Relaxed structures: Ga2Al3P3As2

Films of Ga2Al3P3As2 with (11-20) faces were cut to different thicknesses. Each has the bulk's composition, and bare surfaces. Indices refer to the conventional cell of the ordered crystal (R3m). The in-plane lattice was held at the bulk's, and all atoms relaxed.

The (11-20) surface of Ga2Al3P3As2 (R3m), 4.0 Å film, relaxed in PBE (VASP):
20
Lattice="16.3226 0 0 -0.9599 6.7884 0 0 0 14.9791" pbc="T T F"
As 3.993 1.586 6.171
As 0.142 5.55 6.172
P 10.722 0.174 6.385
P 13.574 2.839 6.368
P 6.893 4.32 6.371
Ga 6.129 2.255 7.192
Ga 15.668 3.471 7.227
Al 2.249 6.288 7.215
Al 12.791 0.823 7.265
Al 8.973 4.938 7.254
Al 9.453 1.544 7.726
Al 12.311 4.217 7.714
Ga 16.148 0.077 7.752
Al 2.729 2.894 7.764
Ga 5.649 5.649 7.787
P 7.373 0.926 8.608
P 10.242 3.568 8.594
P 13.094 6.233 8.611
As 0.622 2.156 8.807
As 3.513 4.981 8.808

The (11-20) surface of Ga2Al3P3As2 (R3m), 5.9 Å film, relaxed in PBE (VASP):
30
Lattice="16.3226 0 0 -0.9599 6.7884 0 0 0 16.9583" pbc="T T F"
As 3.881 1.744 6.198
As -0.078 5.794 6.188
P 6.791 4.434 6.335
P 10.568 0.329 6.367
P 13.366 3.015 6.362
Ga 15.61 3.518 6.825
Al 2.251 6.266 6.83
Al 12.779 0.819 6.928
Ga 6.196 2.221 6.87
Al 9.004 4.924 6.913
P 7.394 0.91 8.479
Al 9.781 1.2 8.479
As 0.605 2.216 8.479
Al 3.097 2.492 8.479
P 10.202 3.591 8.479
Al 12.592 3.887 8.479
As 3.524 4.95 8.479
Ga 6.024 5.309 8.479
P 13.039 6.273 8.479
Ga -0.873 6.565 8.479
Al 12.779 0.819 10.03
Al 9.004 4.924 10.046
Ga 6.196 2.221 10.089
Ga 15.61 3.518 10.134
Al 2.251 6.266 10.129
P 10.568 0.329 10.592
P 13.366 3.015 10.596
P 6.791 4.434 10.623
As 3.881 1.744 10.76
As -0.078 5.794 10.77

The (11-20) surface of Ga2Al3P3As2 (R3m), 7.9 Å film, relaxed in PBE (VASP):
40
Lattice="16.3226 0 0 -0.9599 6.7884 0 0 0 18.9374" pbc="T T F"
As 3.893 1.745 6.138
As -0.084 5.791 6.133
P 10.567 0.326 6.378
P 13.352 3.017 6.365
P 6.796 4.436 6.357
Ga 15.569 3.563 6.905
Al 2.199 6.325 6.905
Ga 6.151 2.258 6.978
Al 8.969 4.963 7.048
Al 12.737 0.86 7.051
Al 3.011 2.589 8.301
Ga -0.939 6.642 8.325
Al 9.717 1.266 8.381
Al 12.552 3.95 8.395
Ga 5.941 5.377 8.38
P 7.348 0.954 8.534
As 0.553 2.265 8.51
As 3.471 5.01 8.522
P 13.008 6.313 8.537
P 10.176 3.629 8.553
P 10.656 0.234 10.385
As 3.951 1.616 10.416
P 13.488 2.919 10.4
P 6.868 4.348 10.404
As 0.073 5.659 10.428
Al 13.032 0.556 10.542
Ga 6.42 1.983 10.557
Ga -0.459 3.248 10.612
Al 9.237 4.66 10.557
Al 2.532 5.983 10.637
Al 9.449 1.569 11.89
Al 12.257 4.254 11.886
Ga 16.049 0.169 12.033
Al 2.679 2.931 12.032
Ga 5.671 5.652 11.96
P 7.276 1.042 12.58
P 10.087 3.72 12.559
P 12.872 6.411 12.573
As 0.396 2.397 12.805
As 3.413 5.139 12.8
